Relaxed structures: Zr2N2S

Biaxial strain was applied to Zr2N2S in the (0001) plane. Positive strain is tensile. The atoms and the rest of the lattice relaxed, so that the only stress is the imposed one.

Zr2N2S (P-3m1), -1% biaxial strain in the (0001) plane, relaxed in PBEsol (Quantum ESPRESSO):
{"group": "P-3m1", "cell": {"a": 3.557, "c": 6.422}, "sites": [["N", "2d", "1/3", "2/3", 0.3655], ["S", "1a", 0, 0, 0], ["Zr", "2d", "1/3", "2/3", 0.7059]]}

Zr2N2S (P-3m1), -1% biaxial strain in the (0001) plane, relaxed in PBE (SIESTA):
{"group": "P-3m1", "cell": {"a": 3.598, "c": 6.498}, "sites": [["N", "2d", "1/3", "2/3", 0.3653], ["S", "1a", 0, 0, 0], ["Zr", "2d", "1/3", "2/3", 0.7057]]}

Zr2N2S (P-3m1), +1% biaxial strain in the (0001) plane, relaxed in PBEsol (Quantum ESPRESSO):
{"group": "P-3m1", "cell": {"a": 3.629, "c": 6.321}, "sites": [["N", "2d", "1/3", "2/3", 0.3643], ["S", "1a", 0, 0, 0], ["Zr", "2d", "1/3", "2/3", 0.7044]]}

Zr2N2S (P-3m1), +1% biaxial strain in the (0001) plane, relaxed in PBE (SIESTA):
{"group": "P-3m1", "cell": {"a": 3.671, "c": 6.398}, "sites": [["N", "2d", "1/3", "2/3", 0.3644], ["S", "1a", 0, 0, 0], ["Zr", "2d", "1/3", "2/3", 0.704]]}

Zr2N2S (P-3m1), +2% biaxial strain in the (0001) plane, relaxed in PBEsol (Quantum ESPRESSO):
{"group": "P-3m1", "cell": {"a": 3.665, "c": 6.272}, "sites": [["N", "2d", "1/3", "2/3", 0.3637], ["S", "1a", 0, 0, 0], ["Zr", "2d", "1/3", "2/3", 0.7038]]}

Zr2N2S (P-3m1), +2% biaxial strain in the (0001) plane, relaxed in PBE (SIESTA):
{"group": "P-3m1", "cell": {"a": 3.707, "c": 6.346}, "sites": [["N", "2d", "1/3", "2/3", 0.3639], ["S", "1a", 0, 0, 0], ["Zr", "2d", "1/3", "2/3", 0.7033]]}

Zr2N2S (P-3m1), +2% biaxial strain in the (0001) plane, other dimensions held, relaxed in PBEsol (Quantum ESPRESSO):
{"group": "P-3m1", "cell": {"a": 3.665, "c": 6.371}, "sites": [["N", "2d", "1/3", "2/3", 0.365], ["S", "1a", 0, 0, 0], ["Zr", "2d", "1/3", "2/3", 0.7025]]}

Zr2N2S (P-3m1), +2% biaxial strain in the (0001) plane, other dimensions held, relaxed in PBE (SIESTA):
{"group": "P-3m1", "cell": {"a": 3.707, "c": 6.448}, "sites": [["N", "2d", "1/3", "2/3", 0.3651], ["S", "1a", 0, 0, 0], ["Zr", "2d", "1/3", "2/3", 0.7021]]}
